Relaxed structures: NiB

In NiB, one Ni atom in 12 was replaced by Li, As or Sn. All runs used one cell of 24 atoms, in which the atoms and the lattice relaxed.

Li substituting for Ni in NiB (Cmcm), 1 in 12, relaxed in r2SCAN:
{"group": "Imm2", "cell": {"a": 5.933, "b": 8.717, "c": 7.356}, "sites": [["B", "2a", 0, 0, 0.3237], ["B", "2b", 0, 0.5, 0.8067], ["B", "4c", 0.2474, 0.5, 0.9496], ["B", "4d", 0, 0.1695, 0.8085], ["B", "4d", 0, 0.3279, 0.3022], ["B", "8e", 0.248, 0.3284, 0.4356], ["Li", "2a", 0, 0, 0.0249], ["Ni", "2b", 0, 0.5, 0.5152], ["Ni", "4c", 0.2471, 0, 0.7327], ["Ni", "4d", 0, 0.1704, 0.5249], ["Ni", "4d", 0, 0.3301, 0.023], ["Ni", "8e", 0.2487, 0.1563, 0.2264]]}

Li substituting for Ni in NiB (Cmcm), 1 in 12, relaxed in PBEsol:
{"group": "Imm2", "cell": {"a": 5.94, "b": 8.632, "c": 7.352}, "sites": [["B", "2a", 0, 0, 0.323], ["B", "2b", 0, 0.5, 0.8064], ["B", "4c", 0.2474, 0.5, 0.9495], ["B", "4d", 0, 0.1695, 0.808], ["B", "4d", 0, 0.3279, 0.3023], ["B", "8e", 0.248, 0.3284, 0.4363], ["Li", "2a", 0, 0, 0.0248], ["Ni", "2b", 0, 0.5, 0.5153], ["Ni", "4c", 0.2473, 0, 0.7327], ["Ni", "4d", 0, 0.1701, 0.5252], ["Ni", "4d", 0, 0.3301, 0.023], ["Ni", "8e", 0.2483, 0.1566, 0.2259]]}

Li substituting for Ni in NiB (Cmcm), 1 in 12, relaxed in r2SCAN+rVV10:
{"group": "Imm2", "cell": {"a": 5.924, "b": 8.69, "c": 7.343}, "sites": [["B", "2a", 0, 0, 0.323], ["B", "2b", 0, 0.5, 0.8064], ["B", "4c", 0.2475, 0.5, 0.9497], ["B", "4d", 0, 0.1694, 0.8083], ["B", "4d", 0, 0.3279, 0.302], ["B", "8e", 0.248, 0.3285, 0.436], ["Li", "2a", 0, 0, 0.0249], ["Ni", "2b", 0, 0.5, 0.5154], ["Ni", "4c", 0.2472, 0, 0.7326], ["Ni", "4d", 0, 0.1703, 0.525], ["Ni", "4d", 0, 0.3302, 0.023], ["Ni", "8e", 0.2487, 0.1564, 0.2262]]}

Li substituting for Ni in NiB (Cmcm), 1 in 12, relaxed in HISS:
{"group": "Imm2", "cell": {"a": 5.914, "b": 8.538, "c": 7.357}, "sites": [["B", "2a", 0, 0, 0.325], ["B", "2b", 0, 0.5, 0.8054], ["B", "4c", 0.247, 0.5, 0.9481], ["B", "4d", 0, 0.1697, 0.8092], ["B", "4d", 0, 0.3281, 0.3028], ["B", "8e", 0.2472, 0.328, 0.435], ["Li", "2a", 0, 0, 0.0277], ["Ni", "2b", 0, 0.5, 0.5146], ["Ni", "4c", 0.2453, 0, 0.733], ["Ni", "4d", 0, 0.17, 0.5245], ["Ni", "4d", 0, 0.3306, 0.0225], ["Ni", "8e", 0.2483, 0.1572, 0.2267]]}

Li substituting for Ni in NiB (Cmcm), 1 in 12, relaxed in HSE06:
{"group": "Imm2", "cell": {"a": 5.931, "b": 8.619, "c": 7.379}, "sites": [["B", "2a", 0, 0, 0.3248], ["B", "2b", 0, 0.5, 0.806], ["B", "4c", 0.247, 0.5, 0.9484], ["B", "4d", 0, 0.1697, 0.809], ["B", "4d", 0, 0.3279, 0.3027], ["B", "8e", 0.2474, 0.3282, 0.4351], ["Li", "2a", 0, 0, 0.0268], ["Ni", "2b", 0, 0.5, 0.5151], ["Ni", "4c", 0.2456, 0, 0.7328], ["Ni", "4d", 0, 0.1701, 0.5248], ["Ni", "4d", 0, 0.3304, 0.0229], ["Ni", "8e", 0.2483, 0.157, 0.2264]]}

As substituting for Ni in NiB (Cmcm), 1 in 12, relaxed in r2SCAN:
{"group": "Imm2", "cell": {"a": 6.01, "b": 9.097, "c": 7.272}, "sites": [["As", "2a", 0, 0, 0.036], ["B", "2a", 0, 0, 0.3176], ["B", "2b", 0, 0.5, 0.8028], ["B", "4c", 0.2471, 0.5, 0.9361], ["B", "4d", 0, 0.1655, 0.8146], ["B", "4d", 0, 0.3341, 0.3052], ["B", "8e", 0.2452, 0.3295, 0.4427], ["Ni", "2b", 0, 0.5, 0.5206], ["Ni", "4c", 0.2378, 0.5, 0.2227], ["Ni", "4d", 0, 0.1603, 0.5164], ["Ni", "4d", 0, 0.3397, 0.0203], ["Ni", "8e", 0.2325, 0.323, 0.7304]]}

As substituting for Ni in NiB (Cmcm), 1 in 12, relaxed in PBEsol:
{"group": "Imm2", "cell": {"a": 5.999, "b": 9.013, "c": 7.284}, "sites": [["As", "2a", 0, 0, 0.039], ["B", "2a", 0, 0, 0.3195], ["B", "2b", 0, 0.5, 0.802], ["B", "4c", 0.2464, 0.5, 0.9376], ["B", "4d", 0, 0.1653, 0.8133], ["B", "4d", 0, 0.3331, 0.3043], ["B", "8e", 0.245, 0.3291, 0.4418], ["Ni", "2b", 0, 0.5, 0.5198], ["Ni", "4c", 0.2384, 0.5, 0.2235], ["Ni", "4d", 0, 0.1604, 0.5179], ["Ni", "4d", 0, 0.339, 0.0197], ["Ni", "8e", 0.2341, 0.3246, 0.7299]]}

As substituting for Ni in NiB (Cmcm), 1 in 12, relaxed in r2SCAN+rVV10:
{"group": "Imm2", "cell": {"a": 5.996, "b": 9.065, "c": 7.264}, "sites": [["As", "2a", 0, 0, 0.0363], ["B", "2a", 0, 0, 0.3173], ["B", "2b", 0, 0.5, 0.8024], ["B", "4c", 0.247, 0.5, 0.9365], ["B", "4d", 0, 0.1652, 0.814], ["B", "4d", 0, 0.3338, 0.3048], ["B", "8e", 0.2452, 0.3295, 0.443], ["Ni", "2b", 0, 0.5, 0.5205], ["Ni", "4c", 0.238, 0.5, 0.2228], ["Ni", "4d", 0, 0.1602, 0.5169], ["Ni", "4d", 0, 0.3395, 0.0202], ["Ni", "8e", 0.2328, 0.3231, 0.7302]]}

As substituting for Ni in NiB (Cmcm), 1 in 12, relaxed in HISS:
{"group": "Imm2", "cell": {"a": 5.983, "b": 8.855, "c": 7.309}, "sites": [["As", "2a", 0, 0, 0.0384], ["B", "2a", 0, 0, 0.317], ["B", "2b", 0, 0.5, 0.8019], ["B", "4c", 0.2467, 0.5, 0.9383], ["B", "4d", 0, 0.166, 0.8195], ["B", "4d", 0, 0.3371, 0.3061], ["B", "8e", 0.2441, 0.3287, 0.4398], ["Ni", "2b", 0, 0.5, 0.5204], ["Ni", "4c", 0.2411, 0.5, 0.2244], ["Ni", "4d", 0, 0.1609, 0.5161], ["Ni", "4d", 0, 0.3422, 0.019], ["Ni", "8e", 0.2357, 0.3246, 0.7292]]}

As substituting for Ni in NiB (Cmcm), 1 in 12, relaxed in HSE06:
{"group": "Imm2", "cell": {"a": 5.994, "b": 8.969, "c": 7.323}, "sites": [["As", "2a", 0, 0, 0.0375], ["B", "2a", 0, 0, 0.3207], ["B", "2b", 0, 0.5, 0.8026], ["B", "4c", 0.2464, 0.5, 0.9391], ["B", "4d", 0, 0.1677, 0.8166], ["B", "4d", 0, 0.3363, 0.3057], ["B", "8e", 0.2442, 0.3277, 0.4391], ["Ni", "2b", 0, 0.5, 0.5203], ["Ni", "4c", 0.2408, 0.5, 0.2243], ["Ni", "4d", 0, 0.1618, 0.5187], ["Ni", "4d", 0, 0.3407, 0.0192], ["Ni", "8e", 0.2376, 0.3266, 0.7288]]}

Sn substituting for Ni in NiB (Cmcm), 1 in 12, relaxed in r2SCAN:
{"group": "Imm2", "cell": {"a": 5.973, "b": 9.198, "c": 7.387}, "sites": [["B", "2a", 0, 0, 0.3429], ["B", "2b", 0, 0.5, 0.8069], ["B", "4c", 0.2443, 0.5, 0.9469], ["B", "4d", 0, 0.1792, 0.8051], ["B", "4d", 0, 0.3345, 0.3042], ["B", "8e", 0.2434, 0.3217, 0.4315], ["Ni", "2b", 0, 0.5, 0.5188], ["Ni", "4c", 0.2449, 0.5, 0.2289], ["Ni", "4d", 0, 0.1689, 0.524], ["Ni", "4d", 0, 0.3386, 0.0209], ["Ni", "8e", 0.245, 0.3345, 0.7277], ["Sn", "2a", 0, 0, 0.0346]]}

Sn substituting for Ni in NiB (Cmcm), 1 in 12, relaxed in PBEsol:
{"group": "Imm2", "cell": {"a": 5.975, "b": 9.117, "c": 7.38}, "sites": [["B", "2a", 0, 0, 0.3416], ["B", "2b", 0, 0.5, 0.8059], ["B", "4c", 0.2443, 0.5, 0.9468], ["B", "4d", 0, 0.1789, 0.805], ["B", "4d", 0, 0.3341, 0.3037], ["B", "8e", 0.2432, 0.3214, 0.4323], ["Ni", "2b", 0, 0.5, 0.5181], ["Ni", "4c", 0.2456, 0.5, 0.229], ["Ni", "4d", 0, 0.1681, 0.5241], ["Ni", "4d", 0, 0.3386, 0.0211], ["Ni", "8e", 0.2448, 0.3343, 0.7275], ["Sn", "2a", 0, 0, 0.0353]]}

Sn substituting for Ni in NiB (Cmcm), 1 in 12, relaxed in r2SCAN+rVV10:
{"group": "Imm2", "cell": {"a": 5.961, "b": 9.163, "c": 7.379}, "sites": [["B", "2a", 0, 0, 0.3422], ["B", "2b", 0, 0.5, 0.8064], ["B", "4c", 0.2443, 0.5, 0.9472], ["B", "4d", 0, 0.179, 0.8047], ["B", "4d", 0, 0.3343, 0.3038], ["B", "8e", 0.2432, 0.3216, 0.432], ["Ni", "2b", 0, 0.5, 0.5187], ["Ni", "4c", 0.2454, 0.5, 0.2289], ["Ni", "4d", 0, 0.1686, 0.5242], ["Ni", "4d", 0, 0.3384, 0.0211], ["Ni", "8e", 0.2452, 0.3346, 0.7275], ["Sn", "2a", 0, 0, 0.0345]]}

Sn substituting for Ni in NiB (Cmcm), 1 in 12, relaxed in HISS:
{"group": "Imm2", "cell": {"a": 5.949, "b": 8.916, "c": 7.46}, "sites": [["B", "2a", 0, 0, 0.3436], ["B", "2b", 0, 0.5, 0.8081], ["B", "4c", 0.2436, 0.5, 0.9505], ["B", "4d", 0, 0.1823, 0.8067], ["B", "4d", 0, 0.3355, 0.3041], ["B", "8e", 0.2422, 0.321, 0.427], ["Ni", "2b", 0, 0.5, 0.5148], ["Ni", "4c", 0.2496, 0.5, 0.2289], ["Ni", "4d", 0, 0.1704, 0.5249], ["Ni", "4d", 0, 0.3386, 0.0212], ["Ni", "8e", 0.248, 0.3393, 0.7298], ["Sn", "2a", 0, 0, 0.0338]]}

Sn substituting for Ni in NiB (Cmcm), 1 in 12, relaxed in HSE06:
{"group": "Imm2", "cell": {"a": 5.975, "b": 9.006, "c": 7.472}, "sites": [["B", "2a", 0, 0, 0.3442], ["B", "2b", 0, 0.5, 0.8081], ["B", "4c", 0.2436, 0.5, 0.9495], ["B", "4d", 0, 0.1817, 0.8064], ["B", "4d", 0, 0.3356, 0.3042], ["B", "8e", 0.2425, 0.3211, 0.4277], ["Ni", "2b", 0, 0.5, 0.5159], ["Ni", "4c", 0.2489, 0.5, 0.2286], ["Ni", "4d", 0, 0.1703, 0.5251], ["Ni", "4d", 0, 0.3385, 0.0214], ["Ni", "8e", 0.2476, 0.3382, 0.7291], ["Sn", "2a", 0, 0, 0.0343]]}
